Relaxed structures: TaCoAg

A uniaxial stress strained TaCoAg along [010]. Positive strain is tensile. Indices refer to the conventional cell of the ordered crystal (Cmcm). The atoms and the rest of the lattice relaxed, so that the only stress is the imposed one.

TaCoAg (Cmcm), relaxed in r2SCAN (VASP):
{"group": "Cmcm", "cell": {"a": 2.939, "b": 15.971, "c": 3.913}, "sites": [["Ag", "4c", 0, 0.2925, 0.75], ["Co", "4c", 0, 0.4524, 0.75], ["Ta", "4c", 0, 0.0858, 0.75]]}

TaCoAg (Cmcm), relaxed in PBEsol (VASP):
{"group": "Cmcm", "cell": {"a": 2.92, "b": 15.735, "c": 3.897}, "sites": [["Ag", "4c", 0, 0.292, 0.75], ["Co", "4c", 0, 0.4526, 0.75], ["Ta", "4c", 0, 0.0877, 0.75]]}

TaCoAg (Cmcm), -1.6% uniaxial strain along [010], relaxed in r2SCAN (VASP):
{"group": "Cmcm", "cell": {"a": 2.943, "b": 15.717, "c": 3.938}, "sites": [["Ag", "4c", 0, 0.2913, 0.75], ["Co", "4c", 0, 0.4524, 0.75], ["Ta", "4c", 0, 0.0866, 0.75]]}

TaCoAg (Cmcm), -1.6% uniaxial strain along [010], relaxed in PBEsol (VASP):
{"group": "Cmcm", "cell": {"a": 2.925, "b": 15.482, "c": 3.923}, "sites": [["Ag", "4c", 0, 0.2908, 0.75], ["Co", "4c", 0, 0.4526, 0.75], ["Ta", "4c", 0, 0.0883, 0.75]]}

TaCoAg (Cmcm), -0.8% uniaxial strain along [010], relaxed in r2SCAN (VASP):
{"group": "Cmcm", "cell": {"a": 2.941, "b": 15.844, "c": 3.926}, "sites": [["Ag", "4c", 0, 0.2919, 0.75], ["Co", "4c", 0, 0.4524, 0.75], ["Ta", "4c", 0, 0.0862, 0.75]]}

TaCoAg (Cmcm), -0.8% uniaxial strain along [010], relaxed in PBEsol (VASP):
{"group": "Cmcm", "cell": {"a": 2.922, "b": 15.608, "c": 3.91}, "sites": [["Ag", "4c", 0, 0.2914, 0.75], ["Co", "4c", 0, 0.4526, 0.75], ["Ta", "4c", 0, 0.0881, 0.75]]}

TaCoAg (Cmcm), +0.8% uniaxial strain along [010], relaxed in r2SCAN (VASP):
{"group": "Cmcm", "cell": {"a": 2.938, "b": 16.1, "c": 3.902}, "sites": [["Ag", "4c", 0, 0.2932, 0.75], ["Co", "4c", 0, 0.4525, 0.75], ["Ta", "4c", 0, 0.0854, 0.75]]}

TaCoAg (Cmcm), +0.8% uniaxial strain along [010], relaxed in PBEsol (VASP):
{"group": "Cmcm", "cell": {"a": 2.917, "b": 15.86, "c": 3.885}, "sites": [["Ag", "4c", 0, 0.2927, 0.75], ["Co", "4c", 0, 0.4526, 0.75], ["Ta", "4c", 0, 0.0874, 0.75]]}

TaCoAg (Cmcm), +1.6% uniaxial strain along [010], relaxed in r2SCAN (VASP):
{"group": "Cmcm", "cell": {"a": 2.936, "b": 16.228, "c": 3.89}, "sites": [["Ag", "4c", 0, 0.2939, 0.75], ["Co", "4c", 0, 0.4526, 0.75], ["Ta", "4c", 0, 0.0849, 0.75]]}

TaCoAg (Cmcm), +1.6% uniaxial strain along [010], relaxed in PBEsol (VASP):
{"group": "Cmcm", "cell": {"a": 2.916, "b": 15.986, "c": 3.873}, "sites": [["Ag", "4c", 0, 0.2933, 0.75], ["Co", "4c", 0, 0.4526, 0.75], ["Ta", "4c", 0, 0.087, 0.75]]}

TaCoAg (Cmcm), +1.6% uniaxial strain along [010], other dimensions held, relaxed in r2SCAN (VASP):
{"group": "Cmcm", "cell": {"a": 2.939, "b": 16.228, "c": 3.914}, "sites": [["Ag", "4c", 0, 0.2938, 0.75], ["Co", "4c", 0, 0.4526, 0.75], ["Ta", "4c", 0, 0.0846, 0.75]]}

TaCoAg (Cmcm), +1.6% uniaxial strain along [010], other dimensions held, relaxed in PBEsol (VASP):
{"group": "Cmcm", "cell": {"a": 2.92, "b": 15.986, "c": 3.897}, "sites": [["Ag", "4c", 0, 0.2932, 0.75], ["Co", "4c", 0, 0.4527, 0.75], ["Ta", "4c", 0, 0.0866, 0.75]]}
